Relaxed structures: ZrTi3Se8

One point defect at a time was put into a sheet of ZrTi3Se8: Ti vacancy; Zr-on-Ti antisite; Se vacancy (next to 2 Ti and 1 Zr). The perfect cell has 36 atoms. Its lattice was held, and the atoms relaxed.

A neutral Ti vacancy in a sheet of ZrTi3Se8, 36-atom cell, spin-polarized, relaxed in r2SCAN:
35
Lattice="0 12.5861 0 -10.8999 -6.293 0 0 0 16.1526" pbc="T T F"
Se -5.435 5.253 6.426
Se -10.89 -4.13 6.539
Se -7.261 -4.096 6.531
Se -5.388 -1.073 6.539
Se -3.545 2.053 6.531
Se -7.169 2.181 6.528
Se -8.963 5.287 6.528
Se -9.191 -1.086 6.574
Se -1.734 5.202 6.558
Se -3.629 8.483 6.558
Se -1.903 11.462 6.574
Se -0.132 8.314 6.755
Ti -5.447 3.137 7.915
Ti -7.274 6.3 7.915
Ti -9.083 -3.147 8.076
Ti -5.459 -3.131 8.076
Ti -3.633 0 8.076
Zr -7.31 0.075 8.076
Ti -1.808 3.131 8.076
Zr -10.857 6.218 8.076
Zr -3.633 6.293 8.076
Ti -10.893 -0.007 8.238
Ti -1.819 9.45 8.238
Se -7.134 4.272 9.398
Se -7.276 -2.164 9.614
Se -3.722 -2.053 9.622
Se -9.204 1.006 9.625
Se -5.364 1.124 9.579
Se -1.879 1.073 9.614
Se -3.638 4.103 9.595
Se -0.006 4.096 9.622
Se -8.975 7.379 9.579
Se -5.532 7.384 9.595
Se -0.098 10.406 9.625
Se -1.831 7.333 9.726

A neutral Ti vacancy in a sheet of ZrTi3Se8, 36-atom cell, spin-polarized, relaxed in PBEsol:
35
Lattice="0 12.2718 0 -10.6277 -6.1359 0 0 0 16.1526" pbc="T T F"
Se -6.986 2.127 6.449
Se -5.304 5.119 6.41
Se -8.736 5.159 6.449
Se -10.616 -4.034 6.52
Se -7.083 -4.002 6.513
Se -8.967 -1.054 6.544
Se -5.259 -1.041 6.52
Se -3.465 2.002 6.513
Se -1.683 5.073 6.532
Se -3.533 8.278 6.532
Se -1.854 11.169 6.544
Se -0.071 8.14 6.726
Ti -5.334 3.069 7.939
Ti -7.094 6.118 7.939
Ti -8.856 -3.068 8.076
Ti -5.328 -3.044 8.076
Ti -3.543 0 8.076
Zr -7.149 0.111 8.076
Ti -1.757 3.044 8.076
Zr -10.564 6.025 8.076
Zr -3.543 6.136 8.076
Ti -10.618 0.018 8.213
Ti -1.751 9.203 8.213
Se -7.014 4.132 9.426
Se -7.097 -2.102 9.633
Se -3.62 -2.002 9.64
Se -1.826 1.041 9.633
Se -5.231 1.103 9.609
Se -3.552 3.994 9.621
Se -0.002 4.002 9.64
Se -8.746 7.19 9.609
Se -5.403 7.198 9.621
Se -8.977 0.977 9.703
Se -1.781 7.153 9.743
Se -0.099 10.145 9.703

A neutral Zr-on-Ti antisite in a sheet of ZrTi3Se8, 36-atom cell, relaxed in r2SCAN:
36
Lattice="0 12.5861 0 -10.8999 -6.293 0 0 0 16.1526" pbc="T T F"
Se -9.152 -1.092 6.542
Se -5.372 -1.096 6.535
Se -1.888 -1.087 6.542
Se -7.186 2.125 6.495
Se -0.002 2.189 6.535
Se -5.511 5.209 6.537
Se -1.758 5.196 6.538
Se -9.019 5.301 6.495
Se -3.645 8.466 6.538
Se -7.264 -4.181 6.583
Se -3.619 2.093 6.583
Se -0.086 8.341 6.55
Ti -9.083 -3.147 8.076
Zr -7.25 -0.029 8.076
Ti -3.633 0 8.076
Zr -0.017 0.029 8.076
Zr -9.083 3.147 8.076
Ti -5.422 3.144 8.07
Ti -1.818 3.149 8.076
Ti -7.255 6.318 8.07
Zr -3.633 6.293 8.076
Ti -0.012 6.268 8.083
Ti -5.448 9.437 8.076
Ti -1.844 9.442 8.083
Se -9.014 -5.201 9.611
Se -7.265 -2.189 9.618
Se -3.648 -2.093 9.57
Se -5.378 1.087 9.611
Se -1.894 1.096 9.618
Se -3.621 4.12 9.615
Se -7.181 4.245 9.602
Se -0.003 4.181 9.57
Se -5.509 7.39 9.615
Se -1.756 7.377 9.616
Se -9.148 0.992 9.657
Se -0.081 10.461 9.657

A neutral Zr-on-Ti antisite in a sheet of ZrTi3Se8, 36-atom cell, relaxed in PBEsol:
36
Lattice="0 12.2718 0 -10.6277 -6.1359 0 0 0 16.1526" pbc="T T F"
Se -8.926 -1.067 6.506
Se -5.234 -1.069 6.497
Se -1.845 -1.061 6.506
Se -7.002 2.075 6.458
Se 0 2.138 6.497
Se -5.373 5.079 6.5
Se -1.711 5.065 6.5
Se -8.789 5.17 6.458
Se -0.085 8.132 6.524
Se -3.554 8.258 6.5
Se -7.082 -4.075 6.557
Se -3.527 2.04 6.557
Ti -8.856 -3.068 8.076
Zr -7.069 -0.028 8.076
Ti -3.543 0 8.076
Zr -0.016 0.028 8.076
Zr -8.856 3.068 8.076
Ti -5.288 3.066 8.07
Ti -1.773 3.071 8.076
Zr -3.543 6.136 8.076
Ti -0.011 6.112 8.083
Ti -7.074 6.16 8.07
Ti -5.312 9.201 8.076
Ti -1.797 9.206 8.083
Se -8.787 -5.069 9.647
Se -3.558 -2.04 9.596
Se -5.24 1.061 9.647
Se -7 4.14 9.629
Se -0.003 4.075 9.596
Se -7.085 -2.138 9.656
Se -8.924 0.966 9.695
Se -1.851 1.069 9.656
Se -3.531 4.014 9.652
Se -5.374 7.207 9.652
Se -1.712 7.193 9.652
Se -0.083 10.197 9.695

A neutral Se vacancy (next to 2 Ti and 1 Zr) in a sheet of ZrTi3Se8, 36-atom cell, spin-polarized, relaxed in r2SCAN:
35
Lattice="0 12.5861 0 -10.8999 -6.293 0 0 0 16.1526" pbc="T T F"
Se -10.877 -4.108 6.432
Se -3.656 8.478 6.432
Se -1.958 -1.059 6.48
Se -1.675 5.235 6.48
Se -7.267 8.311 6.528
Se -9.05 -1.042 6.579
Se -5.483 -1.042 6.579
Se -10.86 2.153 6.615
Se -3.674 2.153 6.615
Se -9.05 5.079 6.566
Se -5.483 5.079 6.566
Ti -9.071 -3.244 8.034
Zr -0.072 0.059 7.977
Ti -1.664 3.205 8.042
Ti -7.267 6.23 8.044
Zr -3.561 6.352 7.977
Ti -5.462 9.342 8.034
Ti -1.969 9.498 8.042
Ti -10.858 0.045 8.055
Ti -3.675 0.045 8.055
Zr -7.267 -0.275 8.326
Ti -9.408 3.283 8.293
Ti -5.125 3.283 8.293
Se -7.267 4.071 9.444
Se -10.874 -2.091 9.555
Se -3.659 -2.091 9.555
Se -9.129 1.128 9.6
Se -5.405 1.128 9.6
Se -1.861 1.1 9.58
Se -9.029 7.34 9.568
Se -5.504 7.34 9.568
Se -1.772 7.393 9.58
Se -7.267 -2.326 9.735
Se -3.475 4.229 9.705
Se -0.158 10.522 9.705

A neutral Se vacancy (next to 2 Ti and 1 Zr) in a sheet of ZrTi3Se8, 36-atom cell, spin-polarized, relaxed in PBEsol:
35
Lattice="0 12.2718 0 -10.6277 -6.1359 0 0 0 16.1526" pbc="T T F"
Se -10.605 -3.995 6.4
Se -1.915 -1.032 6.446
Se -1.627 5.104 6.446
Se -3.566 8.277 6.4
Se -8.828 -1.023 6.545
Se -5.342 -1.023 6.545
Se -8.812 4.939 6.544
Se -5.358 4.939 6.544
Se -7.085 8.097 6.505
Se -10.583 2.103 6.586
Se -3.587 2.103 6.586
Ti -8.85 -3.168 8.024
Zr -0.078 0.056 7.973
Ti -1.641 3.129 8.033
Zr -3.464 6.192 7.973
Ti -5.32 9.104 8.024
Ti -1.902 9.265 8.033
Ti -10.577 0.051 8.06
Ti -3.593 0.051 8.06
Ti -7.085 6.064 8.062
Zr -7.085 -0.256 8.303
Ti -9.157 3.195 8.295
Ti -5.013 3.195 8.295
Se -7.085 3.982 9.519
Se -10.601 -2.044 9.574
Se -3.569 -2.044 9.574
Se -8.904 1.096 9.649
Se -5.266 1.096 9.649
Se -1.817 1.078 9.609
Se -8.809 7.165 9.596
Se -5.362 7.165 9.596
Se -1.726 7.214 9.609
Se -7.085 -2.278 9.74
Se -3.377 4.127 9.723
Se -0.166 10.263 9.723
